Relaxed structures: Ca

In pure Ca, a fraction x of the Ca atoms was replaced by Li. Every composition used one cell of 4 atoms, and the atoms and the lattice relaxed.

Ca (Fm-3m), relaxed in AM05 (VASP):
{"group": "Fm-3m", "cell": {"a": 5.487}, "sites": [["Ca", "4a", 0, 0, 0]]}

LiCa3 (Pm-3m), relaxed in PBEsol (Quantum ESPRESSO):
{"group": "Pm-3m", "cell": {"a": 5.247}, "sites": [["Ca", "3c", 0, 0.5, 0.5], ["Li", "1a", 0, 0, 0]]}

LiCa (P4/mmm), relaxed in PBEsol (Quantum ESPRESSO):
{"group": "P4/mmm", "cell": {"a": 3.943, "c": 3.937}, "sites": [["Ca", "1d", 0.5, 0.5, 0.5], ["Li", "1a", 0, 0, 0]]}

LiCa (P4/mmm), relaxed in AM05 (VASP):
{"group": "P4/mmm", "cell": {"a": 3.969, "c": 3.962}, "sites": [["Ca", "1d", 0.5, 0.5, 0.5], ["Li", "1a", 0, 0, 0]]}

Li3Ca (Pm-3m), relaxed in PBEsol (Quantum ESPRESSO):
{"group": "Pm-3m", "cell": {"a": 4.739}, "sites": [["Ca", "1b", 0.5, 0.5, 0.5], ["Li", "3d", 0, 0, 0.5]]}

Li (Fm-3m), relaxed in PBEsol (Quantum ESPRESSO):
{"group": "Fm-3m", "cell": {"a": 4.322}, "sites": [["Li", "4a", 0, 0, 0]]}

Li (Fm-3m), relaxed in AM05 (VASP):
{"group": "Fm-3m", "cell": {"a": 4.366}, "sites": [["Li", "4a", 0, 0, 0]]}
